Cs2GeP2 (Ibam)

The starting structure is a calculated one from the Alexandria database (agm002177776).

Method
We optimised the atoms and lattice with plane-wave HSE06 in our DFT code, keeping the symmetry. For comparison we relaxed it with r2SCAN (our DFT code) and r2SCAN+SOC (our DFT code).

Computing times, on virtual CPUs of a shared AMD EPYC server
Method | k-points | One run
HSE06 (our DFT code) | 5×5×5 | 45 s on 6 CPUs
r2SCAN (our DFT code) | 5×5×5 | 81 s on 1 CPU
r2SCAN+SOC (our DFT code) | 5×5×5 | 68 s on 2 CPUs
HLE17 (VASP) | 5×5×5 | not given
HSEsol+SOC (our DFT code) | 3×3×3 | 98 s on 4 CPUs
One run is the wall time to compute the 10-atom cell from scratch, at fixed geometry with those k-points, plus any analysis of its bands, orbitals and charges, which differs between methods. Semilocal runs correct the energies, forces and stresses of HSEsol+SOC (our DFT code) for a coarse k-mesh, and a single run's time leaves them out.

The formation energy's elemental references include orthorhombic P.

Structure
The crystal is orthorhombic (Ibam). Its primitive cell in JSON:
{"lattice_angstrom": [[-3.201, 7.1715, -3.7911], [-3.201, -7.1715, 3.7911], [3.201, 7.1715, 3.7911]], "species": ["P", "P", "P", "P", "Ge", "Ge", "Cs", "Cs", "Cs", "Cs"], "fractional": [[0.5893, 0.6548, 0.2441], [0.4107, 0.3452, 0.7559], [0.9107, 0.1548, 0.0655], [0.0893, 0.8452, 0.9345], [0.75, 0.75, 0.0], [0.25, 0.25, 0.0], [0.854, 0.6703, 0.5243], [0.146, 0.3297, 0.4757], [0.646, 0.1703, 0.8164], [0.354, 0.8297, 0.1836]]}

Properties
Property | Method and value
Band gap (eV) | HSE06 gives 1.95, r2SCAN gives 1.44, r2SCAN+SOC gives 1.45
Formation energy (eV/atom) | HSE06 gives −0.444, r2SCAN gives −0.520, r2SCAN+SOC gives −0.520
Volume per atom (Å³) | HSE06 gives 34.81, r2SCAN gives 34.67, r2SCAN+SOC gives 34.66
Harmonic-mean electron mass (m_e) | r2SCAN gives 0.881, r2SCAN+SOC gives 0.884

In HSE06 the gap is indirect. HLE17 in the program VASP disagrees on the harmonic-mean electron mass, giving 1.186 m_e. LDA in the program GPAW disagrees on the volume per atom, giving 31.77 Å³.

Stability
At 0 K, HSE06 finds no imaginary vibration at the zone centre.